Relaxed structures: PdZn3

One point defect at a time was put into PdZn3: Zn vacancy (site 3 of 3); Pd vacancy; N interstitial. The perfect cell has 32 atoms. Its lattice was held, and the atoms relaxed.

PdZn3 (C2/m), relaxed in r2SCAN:
{"group": "C2/m", "cell": {"a": 5.353, "b": 5.353, "c": 8.191, "beta": 109.07}, "sites": [["Pd", "4i", 0.1239, 0, 0.2475], ["Zn", "4e", 0.25, 0.25, 0], ["Zn", "4h", 0, 0.2499, 0.5], ["Zn", "4i", 0.1253, 0.5, 0.2501]]}

PdZn3 (C2/m), relaxed in PBEsol:
{"group": "C2/m", "cell": {"a": 5.336, "b": 5.336, "c": 8.125, "beta": 109.17}, "sites": [["Pd", "4i", 0.1238, 0, 0.2474], ["Zn", "4e", 0.25, 0.25, 0], ["Zn", "4h", 0, 0.2499, 0.5], ["Zn", "4i", 0.1253, 0.5, 0.2502]]}

PdZn3 (C2/m), relaxed in r2SCAN+rVV10:
{"group": "C2/m", "cell": {"a": 5.332, "b": 5.332, "c": 8.147, "beta": 109.1}, "sites": [["Pd", "4i", 0.1239, 0, 0.2475], ["Zn", "4e", 0.25, 0.25, 0], ["Zn", "4h", 0, 0.2499, 0.5], ["Zn", "4i", 0.1253, 0.5, 0.2502]]}

A neutral Zn vacancy (site 3 of 3) in PdZn3 (C2/m), 32-atom cell, relaxed in r2SCAN:
31
Lattice="-7.5706 0 0 0 7.5706 0 1.8926 1.8926 -7.7409" pbc="T T T"
Zn -1.876 3.801 -7.725
Zn 1.876 3.788 -7.73
Zn -3.77 5.695 -7.725
Zn -3.782 9.446 -7.73
Pd -5.682 1.889 -5.838
Pd -1.888 1.89 -5.85
Zn -3.776 3.795 -5.786
Zn -0.009 3.798 -5.802
Pd -5.68 5.683 -5.85
Pd -1.892 5.679 -5.756
Zn -3.772 7.562 -5.802
Zn -0.012 7.558 -5.842
Zn -3.772 1.888 -3.883
Zn -0.015 1.887 -3.89
Zn -5.682 3.798 -3.883
Zn -5.684 7.555 -3.89
Zn -1.888 3.815 -3.79
Zn -3.755 5.682 -3.79
Zn -0.027 5.685 -3.797
Zn -1.886 7.543 -3.797
Zn -5.676 1.894 -1.937
Zn -1.894 1.892 -1.938
Pd -3.814 3.757 -1.927
Pd 0.027 3.756 -1.911
Zn -5.678 5.677 -1.938
Pd -3.815 7.598 -1.911
Pd 0.031 7.602 -1.906
Zn -1.906 3.826 -0.07
Zn -3.745 5.665 -0.07
Zn -0.044 5.674 -0.077
Zn -1.897 7.527 -0.077

A neutral Zn vacancy (site 3 of 3) in PdZn3 (C2/m), 32-atom cell, relaxed in PBEsol:
31
Lattice="-7.5457 0 0 0 7.5457 0 1.8864 1.8864 -7.675" pbc="T T T"
Zn -1.87 3.787 -7.657
Zn 1.871 3.777 -7.662
Zn -3.759 5.675 -7.657
Zn -3.769 9.416 -7.662
Pd -5.666 1.879 -5.795
Pd -1.879 1.881 -5.801
Zn -0.009 3.786 -5.752
Pd -5.664 5.667 -5.801
Zn -3.76 7.536 -5.752
Zn -0.013 7.533 -5.783
Zn -3.763 3.783 -5.733
Pd -1.883 5.663 -5.72
Zn -3.76 1.882 -3.854
Zn -0.016 1.881 -3.857
Zn -5.664 3.786 -3.854
Zn -5.664 7.53 -3.857
Zn -1.882 3.808 -3.757
Zn -3.738 5.664 -3.757
Zn -0.032 5.666 -3.76
Zn -1.88 7.514 -3.76
Zn -5.658 1.888 -1.923
Zn -1.888 1.886 -1.923
Pd -3.804 3.742 -1.908
Pd 0.03 3.741 -1.893
Zn -5.659 5.658 -1.923
Pd -3.805 7.576 -1.893
Pd 0.034 7.58 -1.887
Zn -1.898 3.816 -0.072
Zn -3.729 5.647 -0.072
Zn -0.047 5.655 -0.079
Zn -1.891 7.499 -0.079

A neutral Zn vacancy (site 3 of 3) in PdZn3 (C2/m), 32-atom cell, relaxed in r2SCAN+rVV10:
31
Lattice="-7.54 0 0 0 7.54 0 1.885 1.885 -7.6987" pbc="T T T"
Zn -1.87 3.784 -7.685
Zn 1.87 3.774 -7.689
Zn -3.756 5.67 -7.685
Zn -3.766 9.41 -7.689
Pd -5.659 1.881 -5.808
Pd -1.88 1.883 -5.816
Zn -3.761 3.779 -5.753
Zn -0.009 3.782 -5.77
Pd -5.657 5.66 -5.816
Zn -3.758 7.531 -5.77
Zn -0.012 7.528 -5.804
Pd -1.884 5.656 -5.733
Zn -3.758 1.881 -3.861
Zn -0.014 1.879 -3.866
Zn -5.659 3.782 -3.861
Zn -5.66 7.526 -3.866
Zn -1.881 3.801 -3.773
Zn -3.739 5.659 -3.773
Zn -0.028 5.662 -3.778
Zn -1.878 7.512 -3.778
Zn -5.654 1.886 -1.927
Zn -1.886 1.885 -1.928
Pd -3.794 3.746 -1.916
Pd 0.023 3.745 -1.901
Zn -5.655 5.654 -1.928
Pd -3.795 7.563 -1.901
Pd 0.026 7.566 -1.895
Zn -1.897 3.811 -0.068
Zn -3.729 5.643 -0.068
Zn -0.044 5.65 -0.074
Zn -1.89 7.496 -0.074

A neutral Pd vacancy in PdZn3 (C2/m), 32-atom cell, relaxed in r2SCAN:
31
Lattice="-7.5706 0 0 0 7.5706 0 1.8926 1.8926 -7.7409" pbc="T T T"
Zn -3.768 1.896 -7.729
Zn -5.675 3.802 -7.729
Zn -1.895 3.801 -7.716
Zn -3.77 5.675 -7.716
Zn -0.012 5.68 -7.725
Zn -1.891 7.558 -7.725
Zn 1.888 7.553 -7.736
Zn -0.017 9.458 -7.736
Pd -5.682 1.889 -5.833
Pd -1.89 1.889 -5.818
Zn -3.752 3.818 -5.803
Zn -0.035 3.82 -5.804
Pd -5.682 5.681 -5.818
Zn -3.751 7.535 -5.804
Zn -0.037 7.533 -5.811
Zn -3.782 1.901 -3.881
Zn -0.004 1.889 -3.878
Zn -5.67 3.789 -3.881
Zn -1.9 3.804 -3.89
Zn -3.767 5.67 -3.89
Zn -0.022 5.684 -3.89
Zn -1.887 7.549 -3.89
Zn -5.681 7.567 -3.878
Zn -1.897 5.674 -1.99
Zn -5.672 1.899 -1.948
Zn -1.896 1.899 -1.94
Pd -3.786 3.785 -1.861
Pd 0.003 3.786 -1.93
Zn -5.671 5.675 -1.94
Pd -3.785 7.574 -1.93
Pd 0.002 7.573 -1.873

A neutral Pd vacancy in PdZn3 (C2/m), 32-atom cell, relaxed in PBEsol:
31
Lattice="-7.5457 0 0 0 7.5457 0 1.8864 1.8864 -7.675" pbc="T T T"
Zn -3.756 1.889 -7.665
Zn -5.656 3.79 -7.665
Zn -0.015 5.661 -7.656
Zn -1.885 7.531 -7.656
Zn 1.882 7.528 -7.672
Zn -0.017 9.428 -7.672
Zn -1.889 3.791 -7.647
Zn -3.754 5.657 -7.647
Pd -5.663 1.882 -5.786
Pd -1.884 1.883 -5.77
Zn -3.741 3.804 -5.754
Zn -0.034 3.806 -5.754
Pd -5.663 5.662 -5.77
Zn -3.74 7.512 -5.754
Zn -0.036 7.51 -5.761
Zn -1.893 3.793 -3.859
Zn -3.753 5.652 -3.859
Zn -0.023 5.665 -3.857
Zn -1.881 7.523 -3.857
Zn -3.771 1.894 -3.848
Zn -0.003 1.883 -3.844
Zn -5.652 3.775 -3.848
Zn -5.663 7.543 -3.844
Zn -1.891 5.655 -1.969
Zn -5.653 1.893 -1.929
Zn -1.89 1.893 -1.924
Pd 0.002 3.774 -1.914
Zn -5.653 5.656 -1.924
Pd -3.771 7.548 -1.914
Pd 0.001 7.547 -1.86
Pd -3.772 3.773 -1.849

A neutral Pd vacancy in PdZn3 (C2/m), 32-atom cell, relaxed in r2SCAN+rVV10:
31
Lattice="-7.54 0 0 0 7.54 0 1.885 1.885 -7.6987" pbc="T T T"
Zn -3.753 1.888 -7.687
Zn -5.652 3.787 -7.687
Zn -1.887 3.788 -7.672
Zn -3.752 5.653 -7.672
Zn -0.015 5.657 -7.681
Zn -1.883 7.525 -7.681
Zn 1.881 7.523 -7.694
Zn -0.017 9.421 -7.694
Pd -5.659 1.881 -5.801
Pd -1.882 1.881 -5.787
Zn -3.735 3.805 -5.771
Zn -0.037 3.806 -5.771
Pd -5.659 5.658 -5.787
Zn -3.734 7.503 -5.771
Zn -0.039 7.501 -5.779
Zn -3.767 1.893 -3.861
Zn -0.004 1.882 -3.857
Zn -5.647 3.773 -3.861
Zn -1.892 3.791 -3.871
Zn -3.749 5.648 -3.871
Zn -0.024 5.661 -3.869
Zn -5.658 7.536 -3.857
Zn -1.879 7.516 -3.869
Zn -1.889 5.651 -1.974
Zn -5.649 1.891 -1.938
Zn -1.888 1.891 -1.93
Pd -3.77 3.77 -1.858
Pd 0.003 3.771 -1.918
Zn -5.649 5.652 -1.93
Pd -3.769 7.543 -1.918
Pd 0.002 7.542 -1.866

A neutral N interstitial in PdZn3 (C2/m), 32-atom cell, relaxed in r2SCAN:
33
Lattice="-7.5706 0 0 0 7.5706 0 1.8926 1.8926 -7.7409" pbc="T T T"
Zn -5.658 3.765 -7.712
Zn -1.912 3.793 -7.719
Zn -0.021 5.698 -7.712
Zn 0.007 9.444 -7.719
Zn 0.001 3.787 -5.954
Pd -5.653 1.862 -5.833
Pd -1.917 1.868 -5.845
Zn -3.789 3.785 -5.849
Pd -5.647 5.709 -5.813
Pd -1.924 5.703 -5.833
Zn -3.785 7.571 -5.809
Zn 0 7.567 -5.849
Zn -0.003 1.77 -3.914
Zn -3.782 1.861 -3.867
Zn -5.549 3.783 -3.906
Zn -2.015 3.783 -3.914
N 0.004 3.789 -3.936
Zn -3.782 5.711 -3.851
Zn -0.002 5.807 -3.906
Zn -5.645 7.574 -3.851
Zn -1.924 7.574 -3.867
Zn -5.66 1.878 -1.895
Zn -1.912 1.874 -1.885
Pd -3.773 3.775 -1.922
Zn -5.664 5.692 -1.896
Zn -1.908 5.696 -1.895
Pd -3.774 7.582 -1.882
Pd -0.011 7.583 -1.922
Pd -0.021 3.764 -1.735
Zn -5.662 3.792 -0.003
Zn -7.564 5.694 -0.003
Zn -3.795 5.672 -0.008
Zn -5.683 7.561 -0.008

A neutral N interstitial in PdZn3 (C2/m), 32-atom cell, relaxed in PBEsol:
33
Lattice="-7.5457 0 0 0 7.5457 0 1.8864 1.8864 -7.675" pbc="T T T"
Zn -1.904 3.779 -7.658
Zn 0.006 9.415 -7.658
Zn -5.641 3.75 -7.645
Zn -0.023 5.678 -7.645
Zn 0 3.773 -5.895
Pd -5.636 1.859 -5.781
Pd -1.909 1.864 -5.796
Zn -3.775 3.772 -5.803
Pd -5.631 5.687 -5.767
Pd -1.914 5.682 -5.781
Zn -3.772 7.547 -5.762
Zn -0.001 7.544 -5.803
Zn -0.003 1.761 -3.882
Zn -5.527 3.771 -3.875
Zn -2.012 3.77 -3.882
N 0.004 3.777 -3.875
Zn -0.001 5.791 -3.875
Zn -3.77 1.855 -3.833
Zn -3.77 5.692 -3.82
Zn -5.626 7.548 -3.82
Zn -1.918 7.549 -3.833
Zn -5.645 1.874 -1.883
Zn -1.902 1.871 -1.873
Pd -3.762 3.763 -1.903
Zn -5.648 5.67 -1.885
Zn -1.899 5.674 -1.883
Pd -3.762 7.557 -1.871
Pd -0.01 7.557 -1.903
Pd -0.019 3.753 -1.722
Zn -5.64 3.78 0.001
Zn -7.539 5.678 0.001
Zn -3.782 5.655 -0.009
Zn -5.664 7.536 -0.009

A neutral N interstitial in PdZn3 (C2/m), 32-atom cell, relaxed in r2SCAN+rVV10:
33
Lattice="-7.54 0 0 0 7.54 0 1.885 1.885 -7.6987" pbc="T T T"
Zn -5.633 3.749 -7.671
Zn -1.906 3.777 -7.679
Zn -0.021 5.677 -7.671
Zn 0.007 9.404 -7.679
Zn 0.001 3.771 -5.927
Pd -5.632 1.857 -5.799
Pd -1.907 1.863 -5.812
Zn -3.773 3.77 -5.817
Pd -5.627 5.683 -5.781
Pd -1.913 5.678 -5.799
Zn -3.769 7.541 -5.778
Zn 0 7.537 -5.817
Zn -0.003 1.76 -3.89
Zn -5.524 3.768 -3.883
Zn -2.01 3.767 -3.89
N 0.004 3.774 -3.916
Zn -0.002 5.786 -3.883
Zn -3.767 1.853 -3.846
Zn -3.767 5.689 -3.83
Zn -5.621 7.543 -3.83
Zn -1.917 7.543 -3.846
Zn -5.639 1.871 -1.888
Zn -1.902 1.868 -1.877
Pd -3.758 3.76 -1.909
Zn -5.642 5.668 -1.888
Zn -1.899 5.671 -1.888
Pd -3.759 7.551 -1.872
Pd -0.01 7.552 -1.909
Pd -0.019 3.751 -1.73
Zn -5.639 3.777 -0.001
Zn -3.78 5.65 -0.007
Zn -7.533 5.671 -0.001
Zn -5.66 7.53 -0.007
